Relaxed structures: AgBSe2

In AgBSe2 at 4 GPa, every Se atom was replaced by S or Te. Each began in the structure of AgBSe2, and the atoms and the lattice relaxed at 4 GPa within its symmetry.

AgBSe2 (Cc), at 4 GPa, relaxed in PBEsol (our DFT code):
{"group": "Cc", "cell": {"a": 4.186, "b": 13.298, "c": 5.668, "beta": 110.07}, "sites": [["Ag", "4a", 0.3394, 0.4059, 0.513], ["B", "4a", 0.4499, 0.309, 0.1577], ["Se", "4a", 0.072, 0.3218, 0.8248], ["Se", "4a", 0.2012, 0.068, 0.7327]]}

AgBSe2 (Cc), at 4 GPa, relaxed in WC (GPAW):
{"group": "Cc", "cell": {"a": 4.187, "b": 13.311, "c": 5.68, "beta": 110.06}, "sites": [["Ag", "4a", 0.3401, 0.406, 0.5142], ["B", "4a", 0.4499, 0.3088, 0.157], ["Se", "4a", 0.0708, 0.3219, 0.8247], ["Se", "4a", 0.2017, 0.0682, 0.7322]]}

AgBSe2 (Cc), at 4 GPa, relaxed in LDA (CP2K):
{"group": "Cc", "cell": {"a": 4.132, "b": 13.223, "c": 5.668, "beta": 110.18}, "sites": [["Ag", "4a", 0.343, 0.4056, 0.5159], ["B", "4a", 0.448, 0.3091, 0.1569], ["Se", "4a", 0.0687, 0.3219, 0.8234], ["Se", "4a", 0.2028, 0.0679, 0.732]]}

AgBS2 (Cc), at 4 GPa, relaxed in PBEsol (our DFT code):
{"group": "Cc", "cell": {"a": 3.921, "b": 14.018, "c": 5.144, "beta": 106.07}, "sites": [["Ag", "4a", 0.2573, 0.4477, 0.5415], ["B", "4a", 0.0062, 0.1975, 0.6314], ["S", "4a", 0.1415, 0.3078, 0.8155], ["S", "4a", 0.1576, 0.0814, 0.7397]]}

AgBS2 (Cc), at 4 GPa, relaxed in WC (GPAW):
{"group": "Cc", "cell": {"a": 3.92, "b": 14.048, "c": 5.134, "beta": 105.9}, "sites": [["Ag", "4a", 0.2578, 0.4476, 0.5424], ["B", "4a", 0.0059, 0.1975, 0.6314], ["S", "4a", 0.1398, 0.3076, 0.8163], ["S", "4a", 0.1591, 0.0817, 0.7381]]}

AgBS2 (Cc), at 4 GPa, relaxed in r2SCAN (our DFT code):
{"group": "Cc", "cell": {"a": 3.98, "b": 14.252, "c": 5.235, "beta": 107.34}, "sites": [["Ag", "4a", 0.2622, 0.4481, 0.5431], ["B", "4a", 0.0032, 0.1975, 0.6324], ["S", "4a", 0.142, 0.3062, 0.8137], ["S", "4a", 0.1552, 0.0835, 0.739]]}

AgBTe2 (Cc), at 4 GPa, relaxed in PBEsol (our DFT code):
{"group": "Cc", "cell": {"a": 4.377, "b": 14.156, "c": 5.97, "beta": 108.88}, "sites": [["Ag", "4a", 0.3443, 0.395, 0.5012], ["B", "4a", 0.4352, 0.3154, 0.1792], ["Te", "4a", 0.0667, 0.3244, 0.8238], ["Te", "4a", 0.2163, 0.0577, 0.724]]}

AgBTe2 (Cc), at 4 GPa, relaxed in WC (GPAW):
{"group": "Cc", "cell": {"a": 4.374, "b": 14.154, "c": 5.971, "beta": 108.83}, "sites": [["Ag", "4a", 0.344, 0.3953, 0.5015], ["B", "4a", 0.4353, 0.3152, 0.179], ["Te", "4a", 0.0669, 0.3245, 0.8239], ["Te", "4a", 0.2163, 0.0578, 0.7238]]}

AgBTe2 (Cc), at 4 GPa, relaxed in r2SCAN (our DFT code) (doubtful: it relaxed to a cell whose proportions differ from the given one's by over 8%):
{"group": "Cc", "cell": {"a": 4.295, "b": 14.719, "c": 6.461, "beta": 109.05}, "sites": [["Ag", "4a", 0.3405, 0.4198, 0.5396], ["B", "4a", 0.4601, 0.3031, 0.1293], ["Te", "4a", 0.0716, 0.3226, 0.8117], ["Te", "4a", 0.1903, 0.0715, 0.7476]]}

AgBTe2 (Cc), at 4 GPa, relaxed in LDA (CP2K):
{"group": "Cc", "cell": {"a": 4.352, "b": 14.154, "c": 5.984, "beta": 109.17}, "sites": [["Ag", "4a", 0.3467, 0.3936, 0.5021], ["B", "4a", 0.4338, 0.316, 0.1794], ["Te", "4a", 0.0649, 0.3236, 0.8231], ["Te", "4a", 0.2172, 0.0577, 0.7237]]}
